Trigonal PdRu6 from first principles

PdRu6 was derived from IrCo6 (R-3m; itself made from Co by substitution) by replacing Co by Ru, then replacing Ir by Pd.

Method
The geometry is from r2SCAN (our DFT code, 500 eV cutoff) under symmetry constraints. Values from the hybrid HSE06 (our DFT code), PBEsol (our DFT code) and the machine-learned potential PET-OMAD-S follow a separate relaxation.

Computing times, on virtual CPUs of a shared AMD EPYC server
Method | k-points | One run
r2SCAN (our DFT code) | 15×15×15 | 3.8 min on 2 CPUs
r2SCAN (VASP) | 15×15×15 | not given
PBEsol (our DFT code) | 15×15×15 | 2.7 min on 1 CPU
r2SCAN+rVV10 (our DFT code) | 15×15×15 | 87 s on 2 CPUs
HSE06 (our DFT code) | 12×12×12 | 51 s on 16 CPUs
PET-OMAD-S | n/a | under 1 s on 1 CPU
One run is the wall time to compute the 7-atom cell from scratch, at fixed geometry with those k-points, plus any analysis of its bands, orbitals and charges, which differs between methods.

HSE06 tends to make a metal's bands too wide and its moments too large, so a GGA is often nearer to measurement. The density of states is a broadened average over interpolated bands, and can be 20% or more from the value at the Fermi level itself.

Structure
data_PdRu6
_symmetry_space_group_name_H-M 'R-3m'
_symmetry_Int_Tables_number 166
_cell_length_a 2.684
_cell_length_b 2.684
_cell_length_c 46.245
_cell_angle_alpha 90
_cell_angle_beta 90
_cell_angle_gamma 120
loop_
_atom_site_label
_atom_site_fract_x
_atom_site_fract_y
_atom_site_fract_z
Ru1 0 0 0.2836
Ru2 0 0 0.4287
Ru3 0 0 0.143
Pd1 0 0 0

Properties
Property | r2SCAN | HSE06 | PBEsol | PET-OMAD-S
Formation energy (eV/atom) | 0.130 | 0.154 | 0.120 | 0.133
Volume per atom (Å³) | 13.73 | 13.47 | 13.53 | 13.53
Bulk modulus (GPa) | n/a | n/a | 315 | 297
Density of states at E_F (states/eV per atom) | 1.10 | 0.85 | 1.11 | n/a
Shear modulus (GPa) | n/a | n/a | 178 | 162
Debye temperature from elasticity (K) | n/a | n/a | 525 | 501
Highest phonon at Γ (cm⁻¹) | n/a | n/a | 239 | 242

It has no band gap in r2SCAN, and the states at the Fermi level are mainly Ru d. It has none in HSE06 either.

Stability
At 0 K, PBEsol finds no imaginary vibration at the zone centre. In r2SCAN it is unstable against its elements.